Ti12C3ON2 (Cmm2)

Ti12C3ON2 was built from Ti6C2N (P42/mnm) by replacing 25% of the C by O in an ordered pattern.

We optimised the atoms and lattice with plane-wave r2SCAN, keeping the symmetry. For comparison we relaxed it with the hybrid HSE12s and PBEsol.

Computing times, on virtual CPUs of a shared AMD EPYC server
Method | k-points | One run
r2SCAN | 7×7×4 | 3 min on 1 CPU
PBEsol | 7×7×4 | 2 min on 1 CPU
r2SCAN (second run) | 7×7×4 | 1.8 min on 1 CPU
HSE12s | 7×7×4 | 2.3 min on 8 CPUs
One run is the wall time to compute the 18-atom cell from scratch, at fixed geometry with those k-points, plus any analysis of its bands, orbitals and charges, which differs between methods.

The formation energy's elemental references include diamond-cubic C. HSE12s tends to make a metal's bands too wide and its moments too large, so a GGA is often nearer to measurement. HSE12s is a refit of the screened hybrid HSE06, with more exact exchange of half the range. The density of states is a broadened average over interpolated bands, and can be 20% or more from the value at the Fermi level itself.

Formation energy (eV/atom): r2SCAN gives −1.229, PBEsol gives −1.187
Volume per atom (Å³): r2SCAN gives 12.66, HSE12s gives 12.36, PBEsol gives 12.40
Bulk modulus (GPa): r2SCAN gives 202, PBEsol gives 205
Density of states within 0.4 eV of E_F (states/eV per atom): r2SCAN gives 0.51, HSE12s gives 0.37, PBEsol gives 0.56
Shear modulus (GPa): r2SCAN gives 125, PBEsol gives 124
Debye temperature from elasticity (K): r2SCAN gives 726, PBEsol gives 721

It has no band gap in r2SCAN, and the states at the Fermi level are mainly Ti d. It has none in HSE12s either.

At 0 K, PBEsol finds no imaginary vibration at the zone centre.

The crystal is orthorhombic, Cmm2 (No. 35), with a = 7.029 Å, b = 7.036 Å, c = 9.214 Å. Its sites are O 2a (0, 0, 0.333); C 2a (0, 0, 0.666), 2b (0, 1/2, 0.832), 2b (0, 1/2, 0.168); N 2a (0, 0, 0.002), 2b (0, 1/2, 0.500); Ti 4e (0, 0.296, 0.001), 4d (0.204, 0, 0.497), 4e (0, 0.299, 0.336), 4e (0, 0.298, 0.663), 4d (0.201, 0, 0.837), 4d (0.204, 0, 0.167).